Tetragonal MnFe8Pt3Pd4 from first principles

MnFe8Pt3Pd4 was derived from MnFe8Co3Ni4 (P4mm; itself made from NiFe by substitution) by replacing Ni by Pd, then replacing Co by Pt.

The geometry is from PBEsol (our DFT code, 420 eV cutoff) under symmetry constraints. Values from the hybrid HSE06 (our DFT code) and the machine-learned potential MACE-MPA-0 follow a separate relaxation.

Computing times, on virtual CPUs of a shared AMD EPYC server
Method | k-points | One run
PBEsol (our DFT code) | 11×11×1 | 1.7 min on 1 CPU
TM (VASP) | 11×11×1 | not given
r2SCAN (our DFT code) | 11×11×1 | 69 s on 2 CPUs
HSE06 (our DFT code) | 10×10×1 | 97 s on 16 CPUs
HSE12s (our DFT code) | 10×10×1 | 1.8 min on 16 CPUs
MACE-MPA-0 | n/a | under 1 s on 1 CPU
One run is the wall time to compute the 16-atom cell from scratch, at fixed geometry with those k-points, plus any analysis of its bands, orbitals and charges, which differs between methods.

The formation energy's elemental references include antiferromagnetic fcc Mn. HSE06 tends to make a metal's bands too wide and its moments too large, so a GGA is often nearer to measurement. Bulk MnFe8Pt3Pd4 was computed with parallel spins. At its relaxed geometry under PBEsol, the lower of two antiparallel starts ends within 15 meV per magnetic atom, so the true order is left open.

The crystal is tetragonal, P4mm (No. 99), with a = 2.675 Å, c = 29.425 Å. Its sites are Mn 1b (1/2, 1/2, 0.3120); Fe 1a (0, 0, 0.0024), 1a (0, 0, 0.1283), 1a (0, 0, 0.2538), 1a (0, 0, 0.3706), 1a (0, 0, 0.4967), 1a (0, 0, 0.6230), 1a (0, 0, 0.7496), 1a (0, 0, 0.8758); Pt 1b (1/2, 1/2, 0.4328), 1b (1/2, 1/2, 0.6863), 1b (1/2, 1/2, 0.9390); Pd 1b (1/2, 1/2, 0.0655), 1b (1/2, 1/2, 0.1917), 1b (1/2, 1/2, 0.5599), 1b (1/2, 1/2, 0.8127).

At 0 K, PBEsol finds no imaginary vibration at the zone centre.

Formation energy (eV/atom): PBEsol gives −0.044, HSE06 gives −0.358, MACE-MPA-0 gives −0.095
Spin moment per atom (μB): PBEsol gives 1.77, HSE06 gives 2.04
Volume per atom (Å³): PBEsol gives 13.16, HSE06 gives 14.23, MACE-MPA-0 gives 13.71
Bulk modulus (GPa): PBEsol gives 203, MACE-MPA-0 gives 176

It has no band gap in PBEsol, and the states at the Fermi level are mainly Fe d. It has none in HSE06 or HSE12s either.